Relaxed structures: PdNiCuSn

In PdNiCuSn, one Sn atom in 8 was replaced by Ga or Bi. All runs used one cell of 32 atoms, in which the atoms and the lattice relaxed.

PdNiCuSn (I-4m2), relaxed in r2SCAN:
{"group": "I-4m2", "cell": {"a": 3.935, "c": 7.328}, "sites": [["Cu", "2d", 0, 0.5, 0.75], ["Ni", "2a", 0, 0, 0], ["Pd", "2b", 0, 0, 0.5], ["Sn", "2c", 0, 0.5, 0.25]]}

PdNiCuSn (I-4m2), relaxed in PBEsol:
{"group": "I-4m2", "cell": {"a": 3.906, "c": 7.326}, "sites": [["Cu", "2d", 0, 0.5, 0.75], ["Ni", "2a", 0, 0, 0], ["Pd", "2b", 0, 0, 0.5], ["Sn", "2c", 0, 0.5, 0.25]]}

PdNiCuSn (I-4m2), relaxed in r2SCAN+rVV10:
{"group": "I-4m2", "cell": {"a": 3.915, "c": 7.315}, "sites": [["Cu", "2d", 0, 0.5, 0.75], ["Ni", "2a", 0, 0, 0], ["Pd", "2b", 0, 0, 0.5], ["Sn", "2c", 0, 0.5, 0.25]]}

Ga substituting for Sn in PdNiCuSn (I-4m2), 1 in 8, relaxed in r2SCAN:
{"group": "I-4m2", "cell": {"a": 7.826, "c": 14.615}, "sites": [["Cu", "2c", 0, 0.5, 0.25], ["Cu", "2d", 0, 0.5, 0.75], ["Cu", "4e", 0, 0, 0.2502], ["Cu", "8g", 0.2466, 0.2466, 0], ["Ga", "2a", 0, 0, 0], ["Ni", "8i", 0, 0.2468, 0.878], ["Ni", "8i", 0, 0.2509, 0.3753], ["Pd", "8i", 0, 0.2422, 0.1223], ["Pd", "8i", 0, 0.2507, 0.6246], ["Sn", "2b", 0, 0, 0.5], ["Sn", "4f", 0, 0.5, 0.0012], ["Sn", "8h", 0.2494, 0.2506, 0.25]]}

Ga substituting for Sn in PdNiCuSn (I-4m2), 1 in 8, relaxed in PBEsol:
{"group": "I-4m2", "cell": {"a": 7.773, "c": 14.595}, "sites": [["Cu", "2a", 0, 0, 0], ["Cu", "2b", 0, 0, 0.5], ["Cu", "4f", 0, 0.5, 0.5001], ["Cu", "8h", 0.2467, 0.2533, 0.25], ["Ga", "2c", 0, 0.5, 0.25], ["Ni", "8i", 0, 0.249, 0.6252], ["Ni", "8i", 0, 0.2531, 0.128], ["Pd", "8i", 0, 0.2494, 0.8746], ["Pd", "8i", 0, 0.2575, 0.3724], ["Sn", "2d", 0, 0.5, 0.75], ["Sn", "4e", 0, 0, 0.2512], ["Sn", "8g", 0.2494, 0.2494, 0.5]]}

Ga substituting for Sn in PdNiCuSn (I-4m2), 1 in 8, relaxed in r2SCAN+rVV10:
{"group": "I-4m2", "cell": {"a": 7.79, "c": 14.569}, "sites": [["Cu", "2a", 0, 0, 0], ["Cu", "2b", 0, 0, 0.5], ["Cu", "4f", 0, 0.5, 0.5002], ["Cu", "8h", 0.2467, 0.2533, 0.25], ["Ga", "2c", 0, 0.5, 0.25], ["Ni", "8i", 0, 0.2491, 0.6253], ["Ni", "8i", 0, 0.2532, 0.128], ["Pd", "8i", 0, 0.2493, 0.8746], ["Pd", "8i", 0, 0.2577, 0.3723], ["Sn", "2d", 0, 0.5, 0.75], ["Sn", "4e", 0, 0, 0.2512], ["Sn", "8g", 0.2494, 0.2494, 0.5]]}

Bi substituting for Sn in PdNiCuSn (I-4m2), 1 in 8, relaxed in r2SCAN:
{"group": "I-4m2", "cell": {"a": 7.9, "c": 14.719}, "sites": [["Bi", "2c", 0, 0.5, 0.25], ["Cu", "2a", 0, 0, 0], ["Cu", "2b", 0, 0, 0.5], ["Cu", "4f", 0, 0.5, 0.5003], ["Cu", "8h", 0.2466, 0.2534, 0.75], ["Ni", "8i", 0, 0.2473, 0.1219], ["Ni", "8i", 0, 0.2513, 0.6252], ["Pd", "8i", 0, 0.2439, 0.3772], ["Pd", "8i", 0, 0.2505, 0.8752], ["Sn", "2d", 0, 0.5, 0.75], ["Sn", "4e", 0, 0, 0.2491], ["Sn", "8g", 0.2496, 0.2496, 0]]}

Bi substituting for Sn in PdNiCuSn (I-4m2), 1 in 8, relaxed in PBEsol:
{"group": "I-4m2", "cell": {"a": 7.825, "c": 14.768}, "sites": [["Bi", "2c", 0, 0.5, 0.25], ["Cu", "2a", 0, 0, 0], ["Cu", "2b", 0, 0, 0.5], ["Cu", "4f", 0, 0.5, 0.5001], ["Cu", "8h", 0.2468, 0.2532, 0.75], ["Ni", "8i", 0, 0.2474, 0.122], ["Ni", "8i", 0, 0.2514, 0.6252], ["Pd", "8i", 0, 0.2442, 0.3771], ["Pd", "8i", 0, 0.2505, 0.8751], ["Sn", "2d", 0, 0.5, 0.75], ["Sn", "4e", 0, 0, 0.2491], ["Sn", "8g", 0.2497, 0.2497, 0]]}

Bi substituting for Sn in PdNiCuSn (I-4m2), 1 in 8, relaxed in r2SCAN+rVV10:
{"group": "I-4m2", "cell": {"a": 7.857, "c": 14.687}, "sites": [["Bi", "2c", 0, 0.5, 0.25], ["Cu", "2a", 0, 0, 0], ["Cu", "2b", 0, 0, 0.5], ["Cu", "4f", 0, 0.5, 0.5003], ["Cu", "8h", 0.2466, 0.2534, 0.75], ["Ni", "8i", 0, 0.2476, 0.1222], ["Ni", "8i", 0, 0.2511, 0.6252], ["Pd", "8i", 0, 0.2443, 0.3771], ["Pd", "8i", 0, 0.2504, 0.8752], ["Sn", "2d", 0, 0.5, 0.75], ["Sn", "4e", 0, 0, 0.2492], ["Sn", "8g", 0.2496, 0.2496, 0]]}
